Be2Zn4SSe5 (P3m1)

The starting structure is that of ZnSe (F-43m), with 1/6 of the Se replaced by S and 1/3 of the Zn replaced by Be in one ordered arrangement.

Method
r2SCAN: meta-GGA DFT (our DFT code), gave the structure
HSE06: hybrid DFT (our DFT code), at the r2SCAN geometry

Computing times, on virtual CPUs of a shared AMD EPYC server
Method | k-points | One run
r2SCAN (our DFT code) | 7×7×1 | 43 s on 1 CPU
r2SCAN+rVV10 (VASP) | 7×7×1 | not given
HSE06 (our DFT code) | 4×4×1 | 64 s on 1 CPU
DSH (our DFT code) | 4×4×1 | 86 s on 1 CPU
One run is the wall time to compute the 12-atom cell from scratch, at fixed geometry with those k-points, plus any analysis of its bands, orbitals and charges, which differs between methods. One run of DSH (our DFT code) leaves out the run for its permittivity.

The formation energy's elemental references include the S8 molecule. For the thermal conductivity, force constants were fitted to randomly displaced supercells, with k-meshes of their own, for the phonons' Boltzmann equation with three-phonon, four-phonon and isotope scattering. The crystal is perfect, ordered and at its 0 K volume, and conduction and scattering by electrons are left out. With r2SCAN or PBEsol, half of about 90 measured crystals came within a fifth and nine in ten within a factor of 2, not counting the softest and most anharmonic, for which no value is given. A random alloy can conduct several times less than an ordered one, and tens of times less if its masses differ widely. A learned potential lacks long-range dipole forces, and is typically 10 to 25% from DFT.

Structure
The crystal is trigonal (P3m1). Its primitive cell in extended XYZ format, in Å:
12
Lattice="3.8582 0 0 -1.9291 3.3413 0 0 0 18.9478" pbc="T T T"
Be 0 0 9.417
Be 1.929 1.114 15.687
S 0 0 7.329
Zn 0 0 18.807
Zn 0 2.228 3.212
Zn 1.929 1.114 6.571
Zn 0 2.228 12.548
Se 0 2.228 0.781
Se 1.929 1.114 4.13
Se 0 2.228 10.11
Se 1.929 1.114 13.466
Se 0 0 16.365

Properties
Property | r2SCAN | HSE06
Band gap (eV) | 2.38 | 2.96
Formation energy (eV/atom) | −0.876 | n/a
Volume per atom (Å³) | 20.35 | n/a
Mean lattice thermal conductivity at 300 K (W/(m K)) | 14.11 | n/a

In r2SCAN the gap is direct; the valence edge is mainly Se p; the conduction edge is mainly Zn s and Se s. vdW-DF3-opt2 typically makes a semiconductor's gap 1.2 eV too narrow. VdW-DF3-opt2 in the program Quantum ESPRESSO disagrees on the band gap, giving 1.62 eV.

Stability
At 0 K, r2SCAN finds no imaginary vibration at the zone centre.